Relaxed structures: SnGe13

In SnGe13, every Sn atom was replaced by C, Si or Pb. Each began in the structure of SnGe13, and the atoms and the lattice relaxed within its symmetry.

SnGe13 (I-4m2), relaxed in PBEsol:
{"group": "I-4m2", "cell": {"a": 4.059, "c": 40.193}, "sites": [["Ge", "2d", 0, 0.5, 0.75], ["Ge", "4e", 0, 0, 0.1451], ["Ge", "4e", 0, 0, 0.285], ["Ge", "4e", 0, 0, 0.425], ["Ge", "4f", 0, 0.5, 0.0403], ["Ge", "4f", 0, 0.5, 0.18], ["Ge", "4f", 0, 0.5, 0.6101], ["Sn", "2a", 0, 0, 0]]}

SiGe13 (I-4m2), relaxed in PBEsol:
{"group": "I-4m2", "cell": {"a": 4.001, "c": 39.535}, "sites": [["Ge", "2d", 0, 0.5, 0.75], ["Ge", "4e", 0, 0, 0.1422], ["Ge", "4e", 0, 0, 0.2859], ["Ge", "4e", 0, 0, 0.4296], ["Ge", "4f", 0, 0.5, 0.0343], ["Ge", "4f", 0, 0.5, 0.1781], ["Ge", "4f", 0, 0.5, 0.6063], ["Si", "2a", 0, 0, 0]]}

PbGe13 (I-4m2), relaxed in PBEsol:
{"group": "I-4m2", "cell": {"a": 4.07, "c": 40.611}, "sites": [["Ge", "2d", 0, 0.5, 0.75], ["Ge", "4e", 0, 0, 0.1462], ["Ge", "4e", 0, 0, 0.2846], ["Ge", "4e", 0, 0, 0.4232], ["Ge", "4f", 0, 0.5, 0.0425], ["Ge", "4f", 0, 0.5, 0.1809], ["Ge", "4f", 0, 0.5, 0.6117], ["Pb", "2a", 0, 0, 0]]}
